Relaxed structures: LaCuSn

Superlattices of LaCuSn and CeCuSn were built with (0001) interfaces. Each has n planes of La and then n of Ce, and n was varied. Each stands free: its atoms and lattice relaxed, so the two kinds of layer share one in-plane lattice. The two pure crystals are given unstrained, in the same structure.

LaCuSn (P63/mmc), unstable to distortion according to a learned potential, relaxed in PBEsol:
{"group": "P6_3/mmc", "cell": {"a": 4.533, "c": 8.118}, "sites": [["Cu", "2c", "1/3", "2/3", 0.25], ["La", "2a", 0, 0, 0], ["Sn", "2d", "1/3", "2/3", 0.75]]}

CeCuSn (P63/mmc), spin-polarized, unstable to distortion according to a learned potential, relaxed in PBEsol:
{"group": "P6_3/mmc", "cell": {"a": 4.515, "c": 7.571}, "sites": [["Ce", "2a", 0, 0, 0], ["Cu", "2c", "1/3", "2/3", 0.25], ["Sn", "2d", "1/3", "2/3", 0.75]]}
